Relaxed structures: WMoO6

The amount of Cl in WMoO6 was varied, by putting it in place of one O atom (site 4 of 6) in cells of 32 and 16 atoms. In each cell the atoms and the lattice relaxed.

Cl substituting for O (site 4 of 6) in WMoO6 (Pmn21), 4.17% Cl, relaxed in rev-vdW-DF2 (VASP):
32
Lattice="-3.787 0.0169 -3.7453 3.7868 0.0149 -3.7451 0.005 -15.7741 0.0627" pbc="T T T"
O 0.003 -2.952 -7.475
Mo -0.093 -14.043 -5.572
O 0.004 -10.07 -5.608
O -0.038 -5.095 -5.606
O 0.129 -15.697 -5.543
O -1.9 -7.921 -5.513
Cl 1.899 -12.67 -5.179
O 1.893 -4.896 -3.778
Mo -1.893 -2.473 -3.777
Mo 1.894 -2.48 -3.754
O -1.892 -0.789 -3.828
O -3.542 -13.69 -3.67
O -0.233 -13.692 -3.67
O -1.874 -10.174 -3.747
O 1.911 -9.991 -3.735
O 0.069 -7.13 -3.742
O 3.715 -7.13 -3.739
W 0.007 -5.422 -3.731
W 3.779 -5.423 -3.731
O -1.894 -4.962 -3.698
O -0.003 -2.968 -3.728
O 1.894 -0.796 -3.65
O 1.899 -13.649 -2.065
O -1.894 -7.963 -1.971
O 0.014 -10.09 -1.86
W -1.898 -9.663 -1.896
W 1.889 -9.638 -1.858
O 0.037 -5.113 -1.861
O 1.894 -2.839 -1.864
O -1.894 -2.708 -1.866
O -0.12 -15.712 -1.796
Mo 0.104 -14.059 -1.826
